Crystal record: Sc4Ru3Ir (Im-3m)

Sc4Ru3Ir was built from ScIr (Pm-3m) by replacing 75% of the Ir by Ru in an ordered pattern.

How was it computed?
We optimised the atoms and lattice with plane-wave r2SCAN in VASP, keeping the symmetry. For comparison we relaxed it with PBEsol (VASP).

Computing times, on virtual CPUs of a shared Intel Xeon server
Method | k-points | One run
r2SCAN (VASP) | 8×8×8 | 1.9 min on 2 CPUs
PBEsol (VASP) | 8×8×8 | 90 s on 1 CPU
revTPSS (VASP) | 8×8×8 | 5.9 min on 1 CPU
One run is the wall time to compute the 8-atom cell from scratch, at fixed geometry with those k-points, plus any analysis of its bands, orbitals and charges, which differs between methods.

The thermal expansion is from quasi-harmonic theory to first order, for the perfect crystal. Against 74 measured crystals, r2SCAN's mean coefficient was typically 10% off, and one time in ten 30% or more. PBEsol's was no worse, at 9% and 21%. The phonons were computed in supercells, with k-meshes of their own and a smearing of 0.3 eV. The learned potential's expansion is only a rough guide: typically 10% off PBEsol's, and at times a third or more. A metal's electrons add a small part, which the learned potential leaves out. The heat capacity is that of harmonic phonons and any free electrons at the static lattice, with the work of expansion. Against 65 measured crystals, the heat capacity in r2SCAN or PBEsol was typically 1.5% off, and one time in ten 5% or more.

Where are the atoms?
The crystal is cubic, Im-3m (No. 229), with a = 6.404 Å. Its sites are Sc 8c (1/4, 1/4, 1/4); Ru 6b (0, 0, 1/2); Ir 2a (0, 0, 0).

What does the calculation predict?
Method | Formation energy (eV/atom) | Volume per atom (Å³) | Mean linear thermal expansion coefficient at 300 K (10⁻⁶/K) | Heat capacity at constant pressure at 300 K (J/(K·mol of atoms))
r2SCAN | −0.743 | 16.41 | 8.41 | 24.0
PBEsol | −0.641 | 15.96 | 8.64 | 24.0

It has no band gap in r2SCAN, and the states at the Fermi level are mainly Ru d and Sc d.

What is known of its stability?
At 0 K, r2SCAN finds no imaginary vibration at the zone centre. Its r2SCAN energy of mixing from ScIr and ScRu in the Pm-3m structure is −28 meV/atom.